Relaxed structures: YAgCuIn

In YAgCuIn, every In atom was replaced by Zn, Ga or Pb. Each began in the structure of YAgCuIn, and the atoms and the lattice relaxed within its symmetry.

YAgCuIn (F-43m), relaxed in PBEsol (VASP):
{"group": "F-43m", "cell": {"a": 6.724}, "sites": [["Ag", "4d", 0.25, 0.25, 0.75], ["Cu", "4c", 0.25, 0.25, 0.25], ["In", "4b", 0, 0, 0.5], ["Y", "4a", 0, 0, 0]]}

YAgCuIn (F-43m), relaxed in LDA (GPAW):
{"group": "F-43m", "cell": {"a": 6.636}, "sites": [["Ag", "4d", 0.25, 0.25, 0.75], ["Cu", "4c", 0.25, 0.25, 0.25], ["In", "4b", 0, 0, 0.5], ["Y", "4a", 0, 0, 0]]}

YAgCuIn (F-43m), relaxed in vdW-DF3-opt1 (Quantum ESPRESSO):
{"group": "F-43m", "cell": {"a": 6.736}, "sites": [["Ag", "4d", 0.25, 0.25, 0.75], ["Cu", "4c", 0.25, 0.25, 0.25], ["In", "4b", 0, 0, 0.5], ["Y", "4a", 0, 0, 0]]}

YAgCuIn (F-43m), relaxed in WC (SIESTA):
{"group": "F-43m", "cell": {"a": 6.726}, "sites": [["Ag", "4d", 0.25, 0.25, 0.75], ["Cu", "4c", 0.25, 0.25, 0.25], ["In", "4b", 0, 0, 0.5], ["Y", "4a", 0, 0, 0]]}

YAgCuZn (F-43m), unstable to distortion according to a learned potential, relaxed in LDA (GPAW):
{"group": "F-43m", "cell": {"a": 6.464}, "sites": [["Ag", "4d", 0.25, 0.25, 0.75], ["Cu", "4c", 0.25, 0.25, 0.25], ["Y", "4a", 0, 0, 0], ["Zn", "4b", 0, 0, 0.5]]}

YAgCuZn (F-43m), unstable to distortion according to a learned potential, relaxed in r2SCAN (VASP):
{"group": "F-43m", "cell": {"a": 6.617}, "sites": [["Ag", "4d", 0.25, 0.25, 0.75], ["Cu", "4c", 0.25, 0.25, 0.25], ["Y", "4a", 0, 0, 0], ["Zn", "4b", 0, 0, 0.5]]}

YAgCuGa (F-43m), unstable to distortion according to a learned potential, relaxed in LDA (GPAW):
{"group": "F-43m", "cell": {"a": 6.472}, "sites": [["Ag", "4d", 0.25, 0.25, 0.75], ["Cu", "4c", 0.25, 0.25, 0.25], ["Ga", "4b", 0, 0, 0.5], ["Y", "4a", 0, 0, 0]]}

YAgCuGa (F-43m), unstable to distortion according to a learned potential, relaxed in r2SCAN (VASP):
{"group": "F-43m", "cell": {"a": 6.609}, "sites": [["Ag", "4d", 0.25, 0.25, 0.75], ["Cu", "4c", 0.25, 0.25, 0.25], ["Ga", "4b", 0, 0, 0.5], ["Y", "4a", 0, 0, 0]]}

YAgCuPb (F-43m), relaxed in LDA (GPAW):
{"group": "F-43m", "cell": {"a": 6.763}, "sites": [["Ag", "4d", 0.25, 0.25, 0.75], ["Cu", "4c", 0.25, 0.25, 0.25], ["Pb", "4b", 0, 0, 0.5], ["Y", "4a", 0, 0, 0]]}

YAgCuPb (F-43m), relaxed in vdW-DF3-opt1 (Quantum ESPRESSO):
{"group": "F-43m", "cell": {"a": 6.874}, "sites": [["Ag", "4d", 0.25, 0.25, 0.75], ["Cu", "4c", 0.25, 0.25, 0.25], ["Pb", "4b", 0, 0, 0.5], ["Y", "4a", 0, 0, 0]]}
